Relaxed structures: AlBNAs

In AlBNAs, every As atom was replaced by P or Sb. Each began in the structure of AlBNAs, and the atoms and the lattice relaxed within its symmetry.

AlBNAs (P3m1), relaxed in r2SCAN (VASP):
{"group": "P3m1", "cell": {"a": 3.246, "c": 5.419}, "sites": [["Al", "1c", "2/3", "1/3", 0.9452], ["As", "1c", "2/3", "1/3", 0.4035], ["B", "1a", 0, 0, 0.5582], ["N", "1a", 0, 0, 0.8531]]}

AlBNAs (P3m1), relaxed in LDA (Quantum ESPRESSO):
{"group": "P3m1", "cell": {"a": 3.222, "c": 5.387}, "sites": [["Al", "1c", "2/3", "1/3", 0.9463], ["As", "1c", "2/3", "1/3", 0.4035], ["B", "1a", 0, 0, 0.5589], ["N", "1a", 0, 0, 0.8513]]}

AlBNAs (P3m1), relaxed in LAK (VASP):
{"group": "P3m1", "cell": {"a": 3.266, "c": 5.453}, "sites": [["Al", "1c", "2/3", "1/3", 0.9449], ["As", "1c", "2/3", "1/3", 0.4042], ["B", "1a", 0, 0, 0.558], ["N", "1a", 0, 0, 0.853]]}

AlBNP (P3m1), relaxed in LAK (VASP):
{"group": "P3m1", "cell": {"a": 3.172, "c": 5.32}, "sites": [["Al", "1c", "2/3", "1/3", 0.954], ["B", "1a", 0, 0, 0.5477], ["N", "1a", 0, 0, 0.8517], ["P", "1c", "2/3", "1/3", 0.4066]]}

AlBNSb (P3m1), relaxed in PBEsol (VASP):
{"group": "P3m1", "cell": {"a": 3.405, "c": 5.763}, "sites": [["Al", "1c", "2/3", "1/3", 0.9264], ["B", "1a", 0, 0, 0.5803], ["N", "1a", 0, 0, 0.8548], ["Sb", "1c", "2/3", "1/3", 0.3985]]}

AlBNSb (P3m1), relaxed in LDA (Quantum ESPRESSO):
{"group": "P3m1", "cell": {"a": 3.377, "c": 5.712}, "sites": [["Al", "1c", "2/3", "1/3", 0.9284], ["B", "1a", 0, 0, 0.5789], ["N", "1a", 0, 0, 0.8541], ["Sb", "1c", "2/3", "1/3", 0.3986]]}

AlBNSb (P3m1), relaxed in LAK (VASP):
{"group": "P3m1", "cell": {"a": 3.442, "c": 5.802}, "sites": [["Al", "1c", "2/3", "1/3", 0.926], ["B", "1a", 0, 0, 0.5786], ["N", "1a", 0, 0, 0.8552], ["Sb", "1c", "2/3", "1/3", 0.4002]]}

AlBNP (P3m1), held on the lattice of AlBNAs, relaxed in r2SCAN (VASP):
{"group": "P3m1", "cell": {"a": 3.246, "c": 5.419}, "sites": [["Al", "1c", "2/3", "1/3", 0.9517], ["B", "1a", 0, 0, 0.5496], ["N", "1a", 0, 0, 0.8502], ["P", "1c", "2/3", "1/3", 0.4086]]}

AlBNP (P3m1), held on the lattice of AlBNAs, relaxed in PBEsol (VASP):
{"group": "P3m1", "cell": {"a": 3.245, "c": 5.422}, "sites": [["Al", "1c", "2/3", "1/3", 0.952], ["B", "1a", 0, 0, 0.5503], ["N", "1a", 0, 0, 0.8485], ["P", "1c", "2/3", "1/3", 0.4092]]}

AlBNP (P3m1), held on the lattice of AlBNAs, relaxed in LDA (Quantum ESPRESSO):
{"group": "P3m1", "cell": {"a": 3.222, "c": 5.386}, "sites": [["Al", "1c", "2/3", "1/3", 0.9528], ["B", "1a", 0, 0, 0.5502], ["N", "1a", 0, 0, 0.848], ["P", "1c", "2/3", "1/3", 0.4089]]}

AlBNP (P3m1), held on the lattice of AlBNAs, relaxed in LAK (VASP):
{"group": "P3m1", "cell": {"a": 3.266, "c": 5.453}, "sites": [["Al", "1c", "2/3", "1/3", 0.9518], ["B", "1a", 0, 0, 0.5489], ["N", "1a", 0, 0, 0.8502], ["P", "1c", "2/3", "1/3", 0.4091]]}
